Relaxed structures: GeS2

A uniaxial stress strained GeS2 along [001]. Positive strain is tensile. The atoms and the rest of the lattice relaxed, so that the only stress is the imposed one.

GeS2 (P42/nmc), relaxed in HSE06+D3 (VASP):
{"group": "P4_2/nmc", "origin": 2, "cell": {"a": 3.471, "c": 11.451}, "sites": [["Ge", "2a", 0.25, 0.75, 0.25], ["S", "4d", 0.25, 0.25, 0.3721]]}

GeS2 (P42/nmc), +1% uniaxial strain along [001], relaxed in HSE06+D3 (VASP):
{"group": "P4_2/nmc", "origin": 2, "cell": {"a": 3.47, "c": 11.576}, "sites": [["Ge", "2a", 0.25, 0.75, 0.25], ["S", "4d", 0.25, 0.25, 0.3709]]}

GeS2 (P42/nmc), +1% uniaxial strain along [001], relaxed in rVV10 (VASP):
{"group": "P4_2/nmc", "origin": 2, "cell": {"a": 3.536, "c": 10.965}, "sites": [["Ge", "2a", 0.25, 0.75, 0.25], ["S", "4d", 0.25, 0.25, 0.3812]]}

GeS2 (P42/nmc), +1% uniaxial strain along [001], relaxed in r2SCAN+D3(BJ) (our DFT code):
{"group": "P4_2/nmc", "origin": 2, "cell": {"a": 3.472, "c": 11.132}, "sites": [["Ge", "2a", 0.25, 0.75, 0.25], ["S", "4d", 0.25, 0.25, 0.3764]]}

GeS2 (P42/nmc), +2% uniaxial strain along [001], relaxed in HSE06+D3 (VASP):
{"group": "P4_2/nmc", "origin": 2, "cell": {"a": 3.47, "c": 11.69}, "sites": [["Ge", "2a", 0.25, 0.75, 0.25], ["S", "4d", 0.25, 0.25, 0.3697]]}

GeS2 (P42/nmc), +2% uniaxial strain along [001], relaxed in rVV10 (VASP):
{"group": "P4_2/nmc", "origin": 2, "cell": {"a": 3.532, "c": 11.073}, "sites": [["Ge", "2a", 0.25, 0.75, 0.25], ["S", "4d", 0.25, 0.25, 0.3801]]}

GeS2 (P42/nmc), +2% uniaxial strain along [001], relaxed in r2SCAN+D3(BJ) (our DFT code):
{"group": "P4_2/nmc", "origin": 2, "cell": {"a": 3.469, "c": 11.242}, "sites": [["Ge", "2a", 0.25, 0.75, 0.25], ["S", "4d", 0.25, 0.25, 0.3753]]}

GeS2 (P42/nmc), +3% uniaxial strain along [001], relaxed in HSE06+D3 (VASP):
{"group": "P4_2/nmc", "origin": 2, "cell": {"a": 3.468, "c": 11.805}, "sites": [["Ge", "2a", 0.25, 0.75, 0.25], ["S", "4d", 0.25, 0.25, 0.3687]]}

GeS2 (P42/nmc), +3% uniaxial strain along [001], relaxed in rVV10 (VASP):
{"group": "P4_2/nmc", "origin": 2, "cell": {"a": 3.529, "c": 11.182}, "sites": [["Ge", "2a", 0.25, 0.75, 0.25], ["S", "4d", 0.25, 0.25, 0.379]]}

GeS2 (P42/nmc), +3% uniaxial strain along [001], relaxed in r2SCAN+D3(BJ) (our DFT code):
{"group": "P4_2/nmc", "origin": 2, "cell": {"a": 3.468, "c": 11.352}, "sites": [["Ge", "2a", 0.25, 0.75, 0.25], ["S", "4d", 0.25, 0.25, 0.3742]]}

GeS2 (P42/nmc), +3% uniaxial strain along [001], other dimensions held, relaxed in HSE06+D3 (VASP):
{"group": "P4_2/nmc", "origin": 2, "cell": {"a": 3.471, "c": 11.805}, "sites": [["Ge", "2a", 0.25, 0.75, 0.25], ["S", "4d", 0.25, 0.25, 0.3686]]}

GeS2 (P42/nmc), +3% uniaxial strain along [001], other dimensions held, relaxed in rVV10 (VASP):
{"group": "P4_2/nmc", "origin": 2, "cell": {"a": 3.54, "c": 11.182}, "sites": [["Ge", "2a", 0.25, 0.75, 0.25], ["S", "4d", 0.25, 0.25, 0.3788]]}

GeS2 (P42/nmc), +3% uniaxial strain along [001], other dimensions held, relaxed in r2SCAN+D3(BJ) (our DFT code):
{"group": "P4_2/nmc", "origin": 2, "cell": {"a": 3.474, "c": 11.352}, "sites": [["Ge", "2a", 0.25, 0.75, 0.25], ["S", "4d", 0.25, 0.25, 0.374]]}
